Relaxed structures: Ca2YCu2

One point defect at a time was put into Ca2YCu2: Y vacancy; O interstitial. The perfect cell has 30 atoms. Its lattice was held, and the atoms relaxed.

Ca2YCu2 (P4/mbm), relaxed in r2SCAN:
{"group": "P4/mbm", "cell": {"a": 7.466, "c": 4.491}, "sites": [["Ca", "4g", 0.1698, 0.6698, 0], ["Cu", "4h", 0.116, 0.384, 0.5], ["Y", "2b", 0, 0, 0.5]]}

Ca2YCu2 (P4/mbm), relaxed in PBEsol:
{"group": "P4/mbm", "cell": {"a": 7.387, "c": 4.413}, "sites": [["Ca", "4g", 0.1695, 0.6695, 0], ["Cu", "4h", 0.118, 0.382, 0.5], ["Y", "2b", 0, 0, 0.5]]}

Ca2YCu2 (P4/mbm), relaxed in r2SCAN+D3(BJ)-ATM:
{"group": "P4/mbm", "cell": {"a": 7.423, "c": 4.459}, "sites": [["Ca", "4g", 0.1698, 0.6698, 0], ["Cu", "4h", 0.1164, 0.3836, 0.5], ["Y", "2b", 0, 0, 0.5]]}

A neutral Y vacancy in Ca2YCu2 (P4/mbm), 30-atom cell, relaxed in r2SCAN:
{"group": "P4/m", "cell": {"a": 7.466, "c": 13.474}, "sites": [["Ca", "4k", 0.1795, 0.6588, 0.5], ["Ca", "8l", 0.1593, 0.6848, 0.1582], ["Cu", "4j", 0.1296, 0.404, 0], ["Cu", "8l", 0.1153, 0.384, 0.3279], ["Y", "1c", 0.5, 0.5, 0], ["Y", "2g", 0, 0, 0.3481], ["Y", "2h", 0.5, 0.5, 0.3144]]}

A neutral Y vacancy in Ca2YCu2 (P4/mbm), 30-atom cell, relaxed in PBEsol:
{"group": "P4/m", "cell": {"a": 7.387, "c": 13.239}, "sites": [["Ca", "4k", 0.1803, 0.6581, 0.5], ["Ca", "8l", 0.1585, 0.6852, 0.1583], ["Cu", "4j", 0.1305, 0.4018, 0], ["Cu", "8l", 0.1171, 0.3823, 0.328], ["Y", "1c", 0.5, 0.5, 0], ["Y", "2g", 0, 0, 0.349], ["Y", "2h", 0.5, 0.5, 0.3129]]}

A neutral Y vacancy in Ca2YCu2 (P4/mbm), 30-atom cell, relaxed in r2SCAN+D3(BJ)-ATM:
{"group": "P4/m", "cell": {"a": 7.423, "c": 13.376}, "sites": [["Ca", "4k", 0.1799, 0.6583, 0.5], ["Ca", "8l", 0.1586, 0.6857, 0.158], ["Cu", "4j", 0.1293, 0.4024, 0], ["Cu", "8l", 0.1157, 0.3837, 0.3279], ["Y", "1c", 0.5, 0.5, 0], ["Y", "2g", 0, 0, 0.3487], ["Y", "2h", 0.5, 0.5, 0.3135]]}

A neutral O interstitial in Ca2YCu2 (P4/mbm), 30-atom cell, relaxed in r2SCAN:
{"group": "P4/m", "cell": {"a": 7.466, "c": 13.474}, "sites": [["Ca", "4j", 0.1588, 0.3152, 0], ["Ca", "8l", 0.1725, 0.3296, 0.3325], ["Cu", "4k", 0.1161, 0.6147, 0.5], ["Cu", "8l", 0.1174, 0.6109, 0.166], ["O", "1a", 0, 0, 0], ["Y", "1b", 0, 0, 0.5], ["Y", "1d", 0.5, 0.5, 0.5], ["Y", "2g", 0, 0, 0.1643], ["Y", "2h", 0.5, 0.5, 0.1569]]}

A neutral O interstitial in Ca2YCu2 (P4/mbm), 30-atom cell, relaxed in PBEsol:
{"group": "P4/m", "cell": {"a": 7.387, "c": 13.239}, "sites": [["Ca", "4j", 0.1581, 0.3164, 0], ["Ca", "8l", 0.1727, 0.3307, 0.3327], ["Cu", "4k", 0.1182, 0.6168, 0.5], ["Cu", "8l", 0.1195, 0.6128, 0.1665], ["O", "1a", 0, 0, 0], ["Y", "1b", 0, 0, 0.5], ["Y", "1d", 0.5, 0.5, 0.5], ["Y", "2g", 0, 0, 0.1655], ["Y", "2h", 0.5, 0.5, 0.1565]]}

A neutral O interstitial in Ca2YCu2 (P4/mbm), 30-atom cell, relaxed in r2SCAN+D3(BJ)-ATM:
{"group": "P4/m", "cell": {"a": 7.423, "c": 13.376}, "sites": [["Ca", "4j", 0.1582, 0.3146, 0], ["Ca", "8l", 0.1728, 0.3299, 0.3325], ["Cu", "4k", 0.1165, 0.6151, 0.5], ["Cu", "8l", 0.1178, 0.6112, 0.1662], ["O", "1a", 0, 0, 0], ["Y", "1b", 0, 0, 0.5], ["Y", "1d", 0.5, 0.5, 0.5], ["Y", "2g", 0, 0, 0.1656], ["Y", "2h", 0.5, 0.5, 0.1564]]}
